Computed properties of Mo4TiN5 (R-3m)

This crystal was modelled from Zr4TiN5 (R-3m; itself made from ZrN by substitution) by replacing Zr by Mo.

PBEsol: plane-wave DFT (Quantum ESPRESSO), gave the structure
SevenNet-l3i5: machine-learned potential, relaxed for itself

Computing times, on virtual CPUs of a shared server
Method | k-points | One run
PBEsol (Quantum ESPRESSO) | 12×12×12 | 4.9 min on 16 CPUs
TPSS (VASP) | 12×12×12 | not given
SevenNet-l3i5 | n/a | 1.1 s on 1 CPU
One run is the wall time to compute the 10-atom cell from scratch, at fixed geometry with those k-points, plus any analysis of its bands, orbitals and charges, which differs between methods.

A machine-learned potential finds that this structure, once disturbed, distorts and gains at least 128 meV per atom. The density of states is a broadened average over interpolated bands, and can be 20% or more from the value at the Fermi level itself.

data_Mo4TiN5
_symmetry_space_group_name_H-M 'R-3m'
_symmetry_Int_Tables_number 166
_cell_length_a 2.897
_cell_length_b 2.897
_cell_length_c 40.022
_cell_angle_alpha 90
_cell_angle_beta 90
_cell_angle_gamma 120
loop_
_atom_site_label
_atom_site_fract_x
_atom_site_fract_y
_atom_site_fract_z
N1 0 0 0.3037
N2 0 0 0.0979
N3 0 0 0.5
Ti1 0 0 0
Mo1 0 0 0.3952
Mo2 0 0 0.2012

Property | Method and value
Formation energy (eV/atom) | PBEsol gives −0.655, SevenNet-l3i5 gives −0.453
Volume per atom (Å³) | PBEsol gives 9.70, SevenNet-l3i5 gives 10.20
Density of states at E_F (states/eV per atom) | PBEsol gives 0.60

It has no band gap in PBEsol, and the states at the Fermi level are mainly Mo d.

At 0 K, SevenNet-l3i5 finds it unstable, with imaginary vibration at the zone centre (down to 123i cm⁻¹).